Relaxed structures: Sc6AlGaO2

A uniaxial stress strained Sc6AlGaO2 along [010]. Positive strain is tensile. Indices refer to the conventional cell of the ordered crystal (Fmmm). The atoms and the rest of the lattice relaxed, so that the only stress is the imposed one.

Sc6AlGaO2 (Fmmm), -0.5% uniaxial strain along [010], relaxed in r2SCAN:
{"group": "Fmmm", "cell": {"a": 6.576, "b": 8.427, "c": 12.217}, "sites": [["Al", "4a", 0, 0, 0], ["Ga", "4b", 0, 0, 0.5], ["O", "8c", 0, 0.25, 0.25], ["Sc", "8i", 0, 0, 0.2513], ["Sc", "16j", 0.25, 0.25, 0.1244]]}

Sc6AlGaO2 (Fmmm), -0.5% uniaxial strain along [010], relaxed in PBEsol:
{"group": "Fmmm", "cell": {"a": 6.486, "b": 8.395, "c": 12.115}, "sites": [["Al", "4a", 0, 0, 0], ["Ga", "4b", 0, 0, 0.5], ["O", "8c", 0, 0.25, 0.25], ["Sc", "8i", 0, 0, 0.2515], ["Sc", "16j", 0.25, 0.25, 0.1247]]}

Sc6AlGaO2 (Fmmm), -0.5% uniaxial strain along [010], relaxed in HSE06:
{"group": "Fmmm", "cell": {"a": 6.601, "b": 8.402, "c": 12.236}, "sites": [["Al", "4a", 0, 0, 0], ["Ga", "4b", 0, 0, 0.5], ["O", "8c", 0, 0.25, 0.25], ["Sc", "8i", 0, 0, 0.2511], ["Sc", "16j", 0.25, 0.25, 0.1248]]}

Sc6AlGaO2 (Fmmm), -1% uniaxial strain along [010], relaxed in r2SCAN:
{"group": "Fmmm", "cell": {"a": 6.587, "b": 8.385, "c": 12.232}, "sites": [["Al", "4a", 0, 0, 0], ["Ga", "4b", 0, 0, 0.5], ["O", "8c", 0, 0.25, 0.25], ["Sc", "8i", 0, 0, 0.2513], ["Sc", "16j", 0.25, 0.25, 0.1243]]}

Sc6AlGaO2 (Fmmm), -1% uniaxial strain along [010], relaxed in PBEsol:
{"group": "Fmmm", "cell": {"a": 6.496, "b": 8.353, "c": 12.129}, "sites": [["Al", "4a", 0, 0, 0], ["Ga", "4b", 0, 0, 0.5], ["O", "8c", 0, 0.25, 0.25], ["Sc", "8i", 0, 0, 0.2515], ["Sc", "16j", 0.25, 0.25, 0.1246]]}

Sc6AlGaO2 (Fmmm), -1% uniaxial strain along [010], relaxed in HSE06:
{"group": "Fmmm", "cell": {"a": 6.611, "b": 8.36, "c": 12.251}, "sites": [["Al", "4a", 0, 0, 0], ["Ga", "4b", 0, 0, 0.5], ["O", "8c", 0, 0.25, 0.25], ["Sc", "8i", 0, 0, 0.251], ["Sc", "16j", 0.25, 0.25, 0.1248]]}

Sc6AlGaO2 (Fmmm), -1.5% uniaxial strain along [010], relaxed in r2SCAN:
{"group": "Fmmm", "cell": {"a": 6.597, "b": 8.343, "c": 12.247}, "sites": [["Al", "4a", 0, 0, 0], ["Ga", "4b", 0, 0, 0.5], ["O", "8c", 0, 0.25, 0.25], ["Sc", "8i", 0, 0, 0.2512], ["Sc", "16j", 0.25, 0.25, 0.1242]]}

Sc6AlGaO2 (Fmmm), -1.5% uniaxial strain along [010], relaxed in PBEsol:
{"group": "Fmmm", "cell": {"a": 6.506, "b": 8.311, "c": 12.143}, "sites": [["Al", "4a", 0, 0, 0], ["Ga", "4b", 0, 0, 0.5], ["O", "8c", 0, 0.25, 0.25], ["Sc", "8i", 0, 0, 0.2514], ["Sc", "16j", 0.25, 0.25, 0.1246]]}

Sc6AlGaO2 (Fmmm), -1.5% uniaxial strain along [010], relaxed in HSE06:
{"group": "Fmmm", "cell": {"a": 6.622, "b": 8.318, "c": 12.267}, "sites": [["Al", "4a", 0, 0, 0], ["Ga", "4b", 0, 0, 0.5], ["O", "8c", 0, 0.25, 0.25], ["Sc", "8i", 0, 0, 0.251], ["Sc", "16j", 0.25, 0.25, 0.1247]]}

Sc6AlGaO2 (Fmmm), -1.5% uniaxial strain along [010], other dimensions held, relaxed in r2SCAN:
{"group": "Fmmm", "cell": {"a": 6.566, "b": 8.343, "c": 12.203}, "sites": [["Al", "4a", 0, 0, 0], ["Ga", "4b", 0, 0, 0.5], ["O", "8c", 0, 0.25, 0.25], ["Sc", "8i", 0, 0, 0.2513], ["Sc", "16j", 0.25, 0.25, 0.1241]]}

Sc6AlGaO2 (Fmmm), -1.5% uniaxial strain along [010], other dimensions held, relaxed in PBEsol:
{"group": "Fmmm", "cell": {"a": 6.477, "b": 8.311, "c": 12.101}, "sites": [["Al", "4a", 0, 0, 0], ["Ga", "4b", 0, 0, 0.5], ["O", "8c", 0, 0.25, 0.25], ["Sc", "8i", 0, 0, 0.2515], ["Sc", "16j", 0.25, 0.25, 0.1244]]}

Sc6AlGaO2 (Fmmm), -1.5% uniaxial strain along [010], other dimensions held, relaxed in HSE06:
{"group": "Fmmm", "cell": {"a": 6.59, "b": 8.318, "c": 12.221}, "sites": [["Al", "4a", 0, 0, 0], ["Ga", "4b", 0, 0, 0.5], ["O", "8c", 0, 0.25, 0.25], ["Sc", "8i", 0, 0, 0.2511], ["Sc", "16j", 0.25, 0.25, 0.1245]]}
